Mn2In3Pb2 (Pnma)

The starting structure is that of Ru2Zn3Sn2 (Pnma), with Ru replaced by Mn, Sn replaced by Pb, and Zn replaced by In.

Method
VASP relaxed the atoms and the lattice in PBE, with PBE PAW potentials (Mn_pv, In_d, Pb_d), a 520 eV cutoff, Gaussian smearing of 0.1 eV and 3×6×2 k-points along the computed cell's own vectors. The spins are collinear and spin–orbit coupling is left out, so no moment has an orbital part. An atom's moment is the part within a sphere round it, so the atoms' moments needn't add up to the cell's. In a test, such moments on V to Ni lay typically 0.2 to 0.4 μB from measured ordered moments. In a test, a search of spin orders like the one below ended with antiparallel spins for three in four known antiferromagnets, and with parallel ones for seven in eight ferromagnets.

Computing times, on virtual CPUs of a shared Intel Xeon server
Method | k-points | Work | Runs | Total CPU time
PBE (VASP) | 3×6×2 | 1 cell of 28 atoms, relaxed | 8 | 23 h
A total includes any relaxation, mostly from another method's geometry, and further runs for band edges, spin states, other properties or references, whose cells and meshes can differ.

The atoms moved far, or the cell changed much in shape, as it relaxed. So its bonds may not be those of the starting structure. The PBE formation energy is against the pure elements, each relaxed by the same method, and has no fitted corrections. In a test on known compounds, such values lay typically 0.05 eV per atom from measured enthalpies, and over 0.18 in one case of ten.

Structure
The crystal is orthorhombic (Pnma). Its 28-atom cell in JSON:
{"lattice_angstrom": [[9.4755, 0.0, 0.0], [0.0, 4.6683, 0.0], [0.0, 0.0, 15.1338]], "species": ["Mn", "Mn", "Mn", "Mn", "Mn", "Mn", "Mn", "Mn", "In", "In", "In", "In", "In", "In", "In", "In", "In", "In", "In", "In", "Pb", "Pb", "Pb", "Pb", "Pb", "Pb", "Pb", "Pb"], "fractional": [[0.5658, 0.25, 0.3374], [0.0658, 0.25, 0.1626], [0.4342, 0.75, 0.6626], [0.9342, 0.75, 0.8374], [0.9022, 0.25, 0.3526], [0.4022, 0.25, 0.1474], [0.0978, 0.75, 0.6474], [0.5978, 0.75, 0.8526], [0.9503, 0.25, 0.55], [0.4503, 0.25, 0.95], [0.0497, 0.75, 0.45], [0.5497, 0.75, 0.05], [0.2747, 0.25, 0.6181], [0.7747, 0.25, 0.8819], [0.7253, 0.75, 0.3819], [0.2253, 0.75, 0.1181], [0.5188, 0.25, 0.7509], [0.0188, 0.25, 0.7491], [0.4812, 0.75, 0.2491], [0.9812, 0.75, 0.2509], [0.2403, 0.25, 0.3212], [0.7403, 0.25, 0.1788], [0.7597, 0.75, 0.6788], [0.2597, 0.75, 0.8212], [0.6172, 0.25, 0.5335], [0.1172, 0.25, 0.9665], [0.3828, 0.75, 0.4665], [0.8828, 0.75, 0.0335]]}

Spin moments in μB, in the same order of atoms:
PBE: 3.50 3.50 −3.50 −3.50 3.57 3.57 −3.57 −3.57 0.01 0.01 −0.01 −0.01 0.09 0.09 −0.09 −0.09 0.08 0.08 −0.08 −0.08 −0.06 −0.06 0.06 0.06 0.00 0.00 0.00 0.00

Results
Property | Method and value
Net spin moment of the 28-atom cell | PBE gives 0.00 μB
Formation energy | PBE gives 0.216 eV/atom
Volume | PBE gives 23.91 Å³ per atom

In PBE the state given has antiparallel spins that cancel, and no gap or one of under 0.1 eV. Its spins started with sizes of 4 μB on Mn. The crystal was first relaxed from a start with parallel spins, and two other patterns of signs were then tried at that geometry. The lower lay 4 meV per atom of Mn below the first state, so it was relaxed in its turn and is the one given. The first had parallel spins, with a net moment of 27.02 μB for this cell. So small a difference leaves the true order open. The relaxation kept the symmetry of the atoms and their starting spins. Any distortions of under 0.02 Å were then averaged out.

As the formation energy is positive, the crystal is unstable against its elements in this method.